Relaxed structures: GaAlP2

Biaxial strain was applied to GaAlP2 in the (11-20) plane. Positive strain is tensile. The atoms and the rest of the lattice relaxed, so that the only stress is the imposed one.

GaAlP2 (P3m1), -2.4% biaxial strain in the (11-20) plane, relaxed in PBE (VASP):
{"group": "Cm", "cell": {"a": 6.565, "b": 3.945, "c": 6.236, "beta": 90.0}, "sites": [["Al", "2a", 0.1678, 0.5, 0.0004], ["Ga", "2a", 0.4986, 0.5, 0.5022], ["P", "2a", 0.0062, 0, 0.8798], ["P", "2a", 0.1607, 0.5, 0.3777]]}

GaAlP2 (P3m1), -1.2% biaxial strain in the (11-20) plane, relaxed in PBE (VASP):
{"group": "Cm", "cell": {"a": 6.646, "b": 3.913, "c": 6.313, "beta": 90.0}, "sites": [["Al", "2a", 0.167, 0.5, 0.0012], ["Ga", "2a", 0.4996, 0.5, 0.5029], ["P", "2a", 0.0026, 0, 0.8789], ["P", "2a", 0.1641, 0.5, 0.377]]}

GaAlP2 (P3m1), +1.2% biaxial strain in the (11-20) plane, relaxed in PBE (VASP):
{"group": "Cm", "cell": {"a": 6.807, "b": 3.858, "c": 6.466, "beta": 90.0}, "sites": [["Al", "2a", 0.3335, 0, 0.9975], ["Ga", "2a", 0.4997, 0.5, 0.496], ["P", "2a", 0.0021, 0, 0.1224], ["P", "2a", 0.3313, 0, 0.6242]]}

GaAlP2 (P3m1), +2.4% biaxial strain in the (11-20) plane, relaxed in PBE (VASP):
{"group": "Cm", "cell": {"a": 6.888, "b": 3.837, "c": 6.543, "beta": 90.0}, "sites": [["Al", "2a", 0.3336, 0, 0.997], ["Ga", "2a", 0.4996, 0.5, 0.4956], ["P", "2a", 0.0038, 0, 0.1228], ["P", "2a", 0.3297, 0, 0.6246]]}

GaAlP2 (P3m1), +2.4% biaxial strain in the (11-20) plane, other dimensions held, relaxed in PBE (VASP):
{"group": "Cm", "cell": {"a": 6.888, "b": 3.884, "c": 6.543, "beta": 90.0}, "sites": [["Al", "2a", 0.3335, 0, 0.9974], ["Ga", "2a", 0.4997, 0.5, 0.496], ["P", "2a", 0.0025, 0, 0.1222], ["P", "2a", 0.3309, 0, 0.6243]]}
